Relaxed structures: BaSi2

Films of BaSi2 with (11-20) faces were cut to different thicknesses. Each has the bulk's composition, and bare surfaces. The in-plane lattice was held at the bulk's, and all atoms relaxed.

The (11-20) surface of BaSi2 (P-3m1), 4.0 Å film, relaxed in PBEsol (GPAW):
6
Lattice="5.2062 0 0 0 7.0117 0 0 0 15.0234" pbc="T T F"
Ba 2.603 3.506 6.35
Si 5.198 1.141 6.523
Si 0.008 5.871 6.523
Si 0.008 2.365 8.5
Si 5.198 4.647 8.5
Ba 2.603 0 8.673

The (11-20) surface of BaSi2 (P-3m1), 6.1 Å film, relaxed in PBEsol (GPAW):
9
Lattice="5.2062 0 0 0 7.0117 0 0 0 17.0468" pbc="T T F"
Ba 2.603 3.506 6.143
Si 0 1.192 6.424
Si 0 5.819 6.424
Ba 2.603 0 8.523
Si 0 2.302 8.523
Si 0 4.71 8.523
Si 0 1.192 10.623
Si 0 5.819 10.623
Ba 2.603 3.506 10.904

The (11-20) surface of BaSi2 (P-3m1), 8.1 Å film, relaxed in PBEsol (GPAW):
12
Lattice="5.2062 0 0 0 7.0117 0 0 0 19.0702" pbc="T T F"
Ba 2.603 3.506 6.194
Si 0 1.181 6.402
Si 0 5.831 6.402
Ba 2.603 0 8.451
Si 0 2.297 8.479
Si 0 4.715 8.479
Si 0 1.209 10.591
Ba 2.603 3.506 10.619
Si 0 5.803 10.591
Si 0 2.325 12.668
Si 0 4.687 12.668
Ba 2.603 0 12.876

The (11-20) surface of BaSi2 (P-3m1), 10.1 Å film, relaxed in PBEsol (GPAW):
15
Lattice="5.2062 0 0 0 7.0117 0 0 0 21.0936" pbc="T T F"
Ba 2.603 3.506 6.183
Si 0 1.183 6.411
Si 0 5.828 6.411
Ba 2.603 0 8.407
Si 0.087 2.312 8.474
Si 5.12 4.699 8.474
Si 5.023 1.196 10.547
Ba 2.603 3.506 10.547
Si 0.183 5.816 10.547
Si 0.087 2.312 12.619
Si 5.12 4.699 12.619
Ba 2.603 0 12.686
Si 0 1.183 14.683
Si 0 5.828 14.683
Ba 2.603 3.506 14.911
